Relaxed structures: Sr2IrVO6

Biaxial strain was applied to Sr2IrVO6 in the (110) plane. Positive strain is tensile. The atoms and the rest of the lattice relaxed, so that the only stress is the imposed one.

Sr2IrVO6 (I4/m), relaxed in r2SCAN (VASP):
{"group": "I4/m", "cell": {"a": 5.486, "c": 7.847}, "sites": [["Ir", "2b", 0, 0, 0.5], ["O", "4e", 0, 0, 0.2415], ["O", "8h", 0.2098, 0.7283, 0], ["Sr", "4d", 0, 0.5, 0.25], ["V", "2a", 0, 0, 0]]}

Sr2IrVO6 (I4/m), +1% biaxial strain in the (110) plane, relaxed in r2SCAN (VASP):
{"group": "C2/m", "cell": {"a": 7.692, "b": 7.928, "c": 5.483, "beta": 134.4}, "sites": [["Ir", "2b", 0, 0.5, 0], ["O", "4g", 0, 0.242, 0], ["O", "4i", 0.209, 0, 0.9379], ["O", "4i", 0.2272, 0.5, 0.5179], ["Sr", "4h", 0, 0.2498, 0.5], ["V", "2a", 0, 0, 0]]}

Sr2IrVO6 (I4/m), +1% biaxial strain in the (110) plane, relaxed in PBE (VASP):
{"group": "C2/m", "cell": {"a": 7.743, "b": 7.988, "c": 5.52, "beta": 134.4}, "sites": [["Ir", "2b", 0, 0.5, 0], ["O", "4g", 0, 0.243, 0], ["O", "4i", 0.2079, 0, 0.9341], ["O", "4i", 0.224, 0.5, 0.5162], ["Sr", "4h", 0, 0.2499, 0.5], ["V", "2a", 0, 0, 0]]}

Sr2IrVO6 (I4/m), +2% biaxial strain in the (110) plane, relaxed in r2SCAN (VASP):
{"group": "C2/m", "cell": {"a": 7.638, "b": 8.007, "c": 5.486, "beta": 133.84}, "sites": [["Ir", "2b", 0, 0.5, 0], ["O", "4g", 0, 0.2424, 0], ["O", "4i", 0.2087, 0, 0.9385], ["O", "4i", 0.2265, 0.5, 0.5174], ["Sr", "4h", 0, 0.2497, 0.5], ["V", "2a", 0, 0, 0]]}

Sr2IrVO6 (I4/m), +2% biaxial strain in the (110) plane, relaxed in PBE (VASP):
{"group": "C2/m", "cell": {"a": 7.683, "b": 8.067, "c": 5.521, "beta": 133.83}, "sites": [["Ir", "2b", 0, 0.5, 0], ["O", "4g", 0, 0.2435, 0], ["O", "4i", 0.2078, 0, 0.935], ["O", "4i", 0.2229, 0.5, 0.5155], ["Sr", "4h", 0, 0.25, 0.5], ["V", "2a", 0, 0, 0]]}

Sr2IrVO6 (I4/m), +3% biaxial strain in the (110) plane, relaxed in r2SCAN (VASP):
{"group": "C2/m", "cell": {"a": 7.589, "b": 8.085, "c": 5.492, "beta": 133.32}, "sites": [["Ir", "2b", 0, 0.5, 0], ["O", "4g", 0, 0.2429, 0], ["O", "4i", 0.209, 0, 0.94], ["O", "4i", 0.2263, 0.5, 0.5168], ["Sr", "4h", 0, 0.2497, 0.5], ["V", "2a", 0, 0, 0]]}

Sr2IrVO6 (I4/m), +3% biaxial strain in the (110) plane, relaxed in PBE (VASP):
{"group": "C2/m", "cell": {"a": 7.634, "b": 8.146, "c": 5.528, "beta": 133.32}, "sites": [["Ir", "2b", 0, 0.5, 0], ["O", "4g", 0, 0.244, 0], ["O", "4i", 0.2087, 0, 0.9379], ["O", "4i", 0.2228, 0.5, 0.5146], ["Sr", "4h", 0, 0.2504, 0.5], ["V", "2a", 0, 0, 0]]}

Sr2IrVO6 (I4/m), +3% biaxial strain in the (110) plane, other dimensions held, relaxed in r2SCAN (VASP):
{"group": "C2/m", "cell": {"a": 7.758, "b": 8.085, "c": 5.569, "beta": 134.15}, "sites": [["Ir", "2b", 0, 0.5, 0], ["O", "4g", 0, 0.2422, 0], ["O", "4i", 0.2117, 0, 0.9449], ["O", "4i", 0.2291, 0.5, 0.5175], ["Sr", "4h", 0, 0.2502, 0.5], ["V", "2a", 0, 0, 0]]}

Sr2IrVO6 (I4/m), +3% biaxial strain in the (110) plane, other dimensions held, relaxed in PBE (VASP):
{"group": "C2/m", "cell": {"a": 7.809, "b": 8.146, "c": 5.605, "beta": 134.15}, "sites": [["Ir", "2b", 0, 0.5, 0], ["O", "4g", 0, 0.2433, 0], ["O", "4i", 0.2106, 0, 0.9409], ["O", "4i", 0.2252, 0.5, 0.5155], ["Sr", "4h", 0, 0.2507, 0.5], ["V", "2a", 0, 0, 0]]}
